Crystal record: NaLi2C3 (Imm2)

NaLi2C3 was built from LiC (Immm) by replacing 33.3% of the Li by Na in an ordered pattern.

How was it computed?
Structure relaxed by r2SCAN in a DFT program. Relaxed separately: PBEsol.

Computing times, on virtual CPUs of a shared Intel Xeon (Granite Rapids) server
Method | k-points | One run
r2SCAN | 5×5×5 | 74 s on 1 CPU
PBEsol | 5×5×5 | 45 s on 1 CPU
One run is the wall time to compute the 12-atom cell from scratch, at fixed geometry with those k-points, plus any analysis of its bands, orbitals and charges, which differs between methods.

The formation energy's elemental references include diamond-cubic C.

Where are the atoms?
The crystal is orthorhombic (Imm2). Its primitive cell in POSCAR format:
NaLi2C3
1.0
0 -4.9537 0
0 0 5.7315
-6.1022 -2.4768 2.8658
Na Li C
2 4 6
Direct
0.4903 0.2548 0.0195
0.8431 0.6076 0.3139
0.1667 0.889 0.6667
0.1667 0.4088 0.6667
0.5398 0.8347 0.9204
0.7935 0.0884 0.4129
0.1468 0.9955 0.9584
0.4386 0.2872 0.3749
0.7932 0.6756 0.6667
0.8947 0.9955 0.9584
0.1865 0.2872 0.3749
0.5401 0.6756 0.6667

What is known of its stability?
At 0 K, r2SCAN finds no imaginary vibration at the zone centre. Its r2SCAN energy of mixing from LiC and NaC in the Immm structure is +40 meV/atom.

What does the calculation predict?
Band gap (eV): r2SCAN gives 3.74, PBEsol gives 3.27
Formation energy (eV/atom): r2SCAN gives −0.031, PBEsol gives 0.172
Volume per atom (Å³): r2SCAN gives 14.44, PBEsol gives 14.28
Mean static permittivity: r2SCAN gives 7.1, PBEsol gives 7.5
Bulk modulus (GPa): PBEsol gives 31
Harmonic-mean electron mass (m_e): r2SCAN gives 0.772, PBEsol gives 0.834

In r2SCAN the gap is indirect; the valence edge is mainly C p and C s; the conduction edge is mainly C p.